Relaxed structures: La3Ru2

One point defect at a time was put into La3Ru2: La vacancy; H interstitial; Ar interstitial. The perfect cell has 30 atoms. Its lattice was held, and the atoms relaxed.

La3Ru2 (R-3c), relaxed in r2SCAN:
{"group": "R-3c", "cell": {"a": 7.276, "c": 18.755}, "sites": [["La", "18e", 0, 0.3253, 0.75], ["Ru", "12c", 0, 0, 0.1683]]}

La3Ru2 (R-3c), relaxed in PBEsol:
{"group": "R-3c", "cell": {"a": 7.103, "c": 18.572}, "sites": [["La", "18e", 0, 0.3363, 0.75], ["Ru", "12c", 0, 0, 0.1689]]}

A neutral La vacancy in La3Ru2 (R-3c), 30-atom cell, relaxed in r2SCAN:
{"group": "C2", "cell": {"a": 12.603, "b": 7.276, "c": 18.755, "beta": 90.0}, "sites": [["La", "2a", 0, 0.9945, 0], ["La", "4c", 0.0026, 0.6566, 0.1666], ["La", "4c", 0.0307, 0.9841, 0.6641], ["La", "4c", 0.1055, 0.5156, 0.3788], ["La", "4c", 0.1539, 0.1627, 0.1683], ["La", "4c", 0.1651, 0.4906, 0.9979], ["La", "4c", 0.1718, 0.1243, 0.4932], ["La", "4c", 0.173, 0.1462, 0.8346], ["La", "4c", 0.1957, 0.4588, 0.6762], ["Ru", "4c", 0.001, 0.3205, 0.9077], ["Ru", "4c", 0.0592, 0.4719, 0.5553], ["Ru", "4c", 0.1628, 0.7943, 0.2508], ["Ru", "4c", 0.1641, 0.8225, 0.0857], ["Ru", "4c", 0.1921, 0.7542, 0.5832], ["Ru", "4c", 0.2094, 0.9655, 0.7077]]}

A neutral La vacancy in La3Ru2 (R-3c), 30-atom cell, relaxed in PBEsol:
{"group": "C2", "cell": {"a": 12.302, "b": 7.103, "c": 18.572, "beta": 90.0}, "sites": [["La", "2a", 0, 0.9918, 0], ["La", "4c", 0.006, 0.6591, 0.8301], ["La", "4c", 0.0231, 0.9836, 0.6635], ["La", "4c", 0.1123, 0.509, 0.3748], ["La", "4c", 0.1573, 0.1759, 0.1713], ["La", "4c", 0.1657, 0.1538, 0.8355], ["La", "4c", 0.1698, 0.5044, 0.9979], ["La", "4c", 0.1713, 0.1146, 0.4933], ["La", "4c", 0.191, 0.45, 0.6731], ["Ru", "4c", 0.0031, 0.3316, 0.9155], ["Ru", "4c", 0.0597, 0.4571, 0.5548], ["Ru", "4c", 0.1615, 0.7852, 0.2468], ["Ru", "4c", 0.1617, 0.8371, 0.0879], ["Ru", "4c", 0.1854, 0.7584, 0.5848], ["Ru", "4c", 0.2066, 0.9494, 0.7146]]}

A neutral H interstitial in La3Ru2 (R-3c), 30-atom cell, relaxed in r2SCAN (doubtful: the cells may differ in a second way, such as a distortion that only some of them made, so their differences needn't come from the stated change):
{"group": "P-3", "cell": {"a": 7.276, "c": 18.755}, "sites": [["H", "1b", 0, 0, 0.5], ["La", "6g", 0.0053, 0.3334, 0.251], ["La", "6g", 0.0063, 0.3328, 0.5814], ["La", "6g", 0.0088, 0.673, 0.0829], ["Ru", "2c", 0, 0, 0.1513], ["Ru", "2c", 0, 0, 0.3119], ["Ru", "2d", "1/3", "2/3", 0.0157], ["Ru", "2d", "1/3", "2/3", 0.1802], ["Ru", "2d", "1/3", "2/3", 0.4856], ["Ru", "2d", "1/3", "2/3", 0.6491]]}

A neutral H interstitial in La3Ru2 (R-3c), 30-atom cell, relaxed in PBEsol:
{"group": "P-3", "cell": {"a": 7.103, "c": 18.572}, "sites": [["H", "1b", 0, 0, 0.5], ["La", "6g", 0.0004, 0.3233, 0.5814], ["La", "6g", 0.0016, 0.3404, 0.2505], ["La", "6g", 0.0035, 0.3316, 0.9169], ["Ru", "2c", 0, 0, 0.1602], ["Ru", "2c", 0, 0, 0.3189], ["Ru", "2d", "1/3", "2/3", 0.007], ["Ru", "2d", "1/3", "2/3", 0.1691], ["Ru", "2d", "1/3", "2/3", 0.4991], ["Ru", "2d", "1/3", "2/3", 0.6611]]}

A neutral Ar interstitial in La3Ru2 (R-3c), 30-atom cell, relaxed in r2SCAN (doubtful: the cells may differ in a second way, such as a distortion that only some of them made, so their differences needn't come from the stated change):
{"group": "P-3", "cell": {"a": 7.276, "c": 18.755}, "sites": [["Ar", "1b", 0, 0, 0.5], ["La", "6g", 0.0032, 0.639, 0.4087], ["La", "6g", 0.0034, 0.3227, 0.2437], ["La", "6g", 0.0053, 0.6677, 0.0807], ["Ru", "2c", 0, 0, 0.1469], ["Ru", "2c", 0, 0, 0.3084], ["Ru", "2d", "1/3", "2/3", 0.0147], ["Ru", "2d", "1/3", "2/3", 0.1794], ["Ru", "2d", "1/3", "2/3", 0.4877], ["Ru", "2d", "1/3", "2/3", 0.6549]]}

A neutral Ar interstitial in La3Ru2 (R-3c), 30-atom cell, relaxed in PBEsol:
{"group": "P-3", "cell": {"a": 7.103, "c": 18.572}, "sites": [["Ar", "1b", 0, 0, 0.5], ["La", "6g", 0.0049, 0.331, 0.2443], ["La", "6g", 0.0056, 0.6454, 0.4091], ["La", "6g", 0.0071, 0.3367, 0.9191], ["Ru", "2c", 0, 0, 0.1541], ["Ru", "2c", 0, 0, 0.3127], ["Ru", "2d", "1/3", "2/3", 0.0053], ["Ru", "2d", "1/3", "2/3", 0.167], ["Ru", "2d", "1/3", "2/3", 0.4947], ["Ru", "2d", "1/3", "2/3", 0.66]]}
